Relaxed structures: BeSnAs2

In BeSnAs2, every Sn atom was replaced by Si, Ge or Pb. Each began in the structure of BeSnAs2, and the atoms and the lattice relaxed within its symmetry.

BeSiAs2 (R3m), relaxed in PBEsol:
{"group": "R3m", "cell": {"a": 3.762, "c": 18.333}, "sites": [["As", "3a", 0, 0, 0.1173], ["As", "3a", 0, 0, 0.6333], ["Be", "3a", 0, 0, 0.9916], ["Si", "3a", 0, 0, 0.5079]]}

BePbAs2 (R3m), held on the lattice of BeSnAs2, relaxed in PBEsol:
{"group": "R3m", "cell": {"a": 3.956, "c": 19.52}, "sites": [["As", "3a", 0, 0, 0.356], ["As", "3a", 0, 0, 0.8941], ["Be", "3a", 0, 0, 0.0086], ["Pb", "3a", 0, 0, 0.4914]]}
